Relaxed structures: Ni2AlAs

Films of Ni2AlAs with (100) faces were cut to different thicknesses. Each has the bulk's composition, and bare surfaces. Indices refer to the conventional cell of the ordered crystal (Pmn21). The in-plane lattice was held at the bulk's, and all atoms relaxed.

The (100) surface of Ni2AlAs (Pmn21), 3.5 Å film, relaxed in PBE (VASP):
8
Lattice="5.3935 0 0 0 5.7301 0 0 0 14.7556" pbc="T T F"
As 0.514 3.21 6.257
Ni 4.129 1.712 6.717
Al 2.927 5.435 6.657
Ni 1.112 1.103 7.022
Ni 4.281 3.968 7.733
Ni 1.265 4.577 8.039
Al 2.467 2.57 8.099
As 4.88 0.344 8.499

The (100) surface of Ni2AlAs (Pmn21), 5.3 Å film, relaxed in PBE (VASP):
12
Lattice="5.3935 0 0 0 5.7301 0 0 0 16.5112" pbc="T T F"
As 0.392 3.314 6.36
Ni 3.984 1.795 6.63
Ni 1.251 1.112 6.663
Al 3.06 5.255 6.678
As 5.039 0.505 8.256
Al 2.338 2.446 8.256
Ni 4.235 3.875 8.256
Ni 1.31 4.602 8.256
Ni 1.251 1.112 9.849
Al 3.06 5.255 9.833
Ni 3.984 1.795 9.882
As 0.392 3.314 10.151

The (100) surface of Ni2AlAs (Pmn21), 7.0 Å film, relaxed in PBE (VASP):
16
Lattice="5.3935 0 0 0 5.7301 0 0 0 18.2667" pbc="T T F"
As 0.439 3.318 6.328
Ni 1.245 1.132 6.686
Ni 4.024 1.813 6.658
Al 3.054 5.303 6.674
Ni 4.196 3.907 8.197
Ni 1.342 4.599 8.205
As 5.043 0.488 8.252
Al 2.373 2.36 8.321
Al 3.021 5.225 9.946
As 0.351 3.353 10.015
Ni 1.198 1.042 10.07
Ni 4.052 1.734 10.062
Al 2.339 2.438 11.593
Ni 4.149 3.997 11.581
Ni 1.37 4.678 11.609
As 4.954 0.453 11.939
